Relaxed structures: FeCo2

Films of FeCo2 were cut with (10-10) or (11-20) faces. Each has the bulk's composition, and bare surfaces. Indices refer to the conventional cell of the ordered crystal (P-3m1). On the cubic axes of the simpler crystal in which Fe and Co aren't told apart, (10-10) is of the type {211} and (11-20) is of the type {110}. The in-plane lattice was held at the bulk's, and all atoms relaxed.

FeCo2 (P-3m1), spin-polarized, relaxed in PBEsol:
{"group": "P-3m1", "cell": {"a": 3.939, "c": 4.832}, "sites": [["Co", "1a", 0, 0, 0], ["Co", "1b", 0, 0, 0.5], ["Co", "2d", "1/3", "2/3", 0.6732], ["Fe", "2d", "1/3", "2/3", 0.1735]]}

The (10-10) surface of FeCo2 (P-3m1), 10.2 Å film, spin-polarized, relaxed in PBEsol:
18
Lattice="3.9386 0 0 0 4.8321 0 0 0 22.0974" pbc="T T F"
Fe 0 0.934 6.583
Co 0 3.363 6.672
Co 1.969 2.396 7.485
Co 1.969 0.014 7.623
Co 0 1.62 8.783
Fe 0 4.037 8.798
Fe 1.969 0.837 9.91
Co 1.969 3.227 9.869
Co 0 0 11.049
Co 0 2.416 11.049
Co 1.969 1.606 12.229
Fe 1.969 3.995 12.188
Fe 0 0.795 13.299
Co 0 3.212 13.314
Co 1.969 4.818 14.474
Co 1.969 2.436 14.613
Co 0 1.469 15.425
Fe 0 3.899 15.514

The (10-10) surface of FeCo2 (P-3m1), 10.2 Å film, spin-polarized, relaxed in r2SCAN:
18
Lattice="3.996 0 0 0 4.8864 0 0 0 22.0974" pbc="T T F"
Fe 0 0.891 6.525
Co 0 3.314 6.608
Co 1.998 2.443 7.499
Co 1.998 0.014 7.561
Co 0 1.629 8.749
Fe 0 4.069 8.765
Fe 1.998 0.816 9.878
Co 1.998 3.252 9.896
Co 0 0 11.049
Co 0 2.443 11.049
Co 1.998 1.634 12.201
Fe 1.998 4.071 12.219
Fe 0 0.817 13.333
Co 0 3.258 13.349
Co 1.998 4.873 14.536
Co 1.998 2.443 14.598
Co 0 1.573 15.489
Fe 0 3.996 15.573

The (11-20) surface of FeCo2 (P-3m1), 7.9 Å film, spin-polarized, relaxed in PBEsol:
24
Lattice="4.8321 0 0 0 6.8218 0 0 0 18.9089" pbc="T T F"
Fe 4.02 1.128 6.456
Co 2.416 3.411 6.512
Fe 0.812 5.694 6.456
Co 1.59 1.159 6.593
Co 0 3.411 6.587
Co 3.242 5.663 6.593
Co 0 0 8.433
Co 3.241 2.268 8.437
Co 1.591 4.553 8.437
Co 2.416 0 8.459
Fe 0.823 2.277 8.483
Fe 4.009 4.545 8.483
Fe 4.009 1.134 10.425
Co 2.416 3.411 10.45
Fe 0.823 5.688 10.425
Co 1.591 1.143 10.472
Co 0 3.411 10.475
Co 3.241 5.679 10.472
Co 0 0 12.322
Co 3.242 2.252 12.316
Co 1.59 4.57 12.316
Co 2.416 0 12.397
Fe 0.812 2.283 12.453
Fe 4.02 4.539 12.453

The (11-20) surface of FeCo2 (P-3m1), 7.9 Å film, spin-polarized, relaxed in r2SCAN:
24
Lattice="4.8864 0 0 0 6.9213 0 0 0 18.9089" pbc="T T F"
Fe 4.08 1.136 6.428
Fe 0.806 5.785 6.428
Co 0 3.461 6.515
Co 2.443 3.461 6.513
Co 1.611 1.17 6.552
Co 3.276 5.751 6.552
Co 0 0 8.438
Co 2.443 0 8.423
Fe 0.815 2.324 8.448
Fe 4.072 4.597 8.448
Co 3.26 2.295 8.463
Co 1.627 4.626 8.463
Co 1.627 1.165 10.446
Co 3.26 5.756 10.446
Fe 4.072 1.137 10.461
Co 0 3.461 10.471
Co 2.443 3.461 10.486
Fe 0.815 5.784 10.461
Co 0 0 12.394
Co 2.443 0 12.396
Co 3.276 2.291 12.357
Co 1.611 4.63 12.357
Fe 0.806 2.325 12.481
Fe 4.08 4.597 12.481
